Relaxed structures: PbSnO3

In PbSnO3, every Pb atom was replaced by Mg, Ge or Ba. Each began in the structure of PbSnO3, and the atoms and the lattice relaxed within its symmetry.

PbSnO3 (R-3c), relaxed in PBEsol:
{"group": "R-3c", "cell": {"a": 5.782, "c": 13.961}, "sites": [["O", "18e", 0, 0.4365, 0.25], ["Pb", "6a", 0, 0, 0.25], ["Sn", "6b", 0, 0, 0]]}

MgSnO3 (R-3c), unstable to distortion according to a learned potential, relaxed in PBEsol:
{"group": "R-3c", "cell": {"a": 5.373, "c": 13.822}, "sites": [["Mg", "6a", 0, 0, 0.25], ["O", "18e", 0, 0.3648, 0.75], ["Sn", "6b", 0, 0, 0]]}

MgSnO3 (R-3c), unstable to distortion according to a learned potential, relaxed in r2SCAN:
{"group": "R-3c", "cell": {"a": 5.352, "c": 13.854}, "sites": [["Mg", "6a", 0, 0, 0.25], ["O", "18e", 0, 0.365, 0.25], ["Sn", "6b", 0, 0, 0]]}

GeSnO3 (R-3c), unstable to distortion according to a learned potential, relaxed in r2SCAN:
{"group": "R-3c", "cell": {"a": 5.594, "c": 13.806}, "sites": [["Ge", "6a", 0, 0, 0.25], ["O", "18e", 0, 0.3982, 0.25], ["Sn", "6b", 0, 0, 0]]}

BaSnO3 (R-3c), held on the lattice of PbSnO3, relaxed in PBEsol:
{"group": "R-3c", "cell": {"a": 5.782, "c": 13.961}, "sites": [["Ba", "6a", 0, 0, 0.25], ["O", "18e", 0, 0.4896, 0.25], ["Sn", "6b", 0, 0, 0]]}
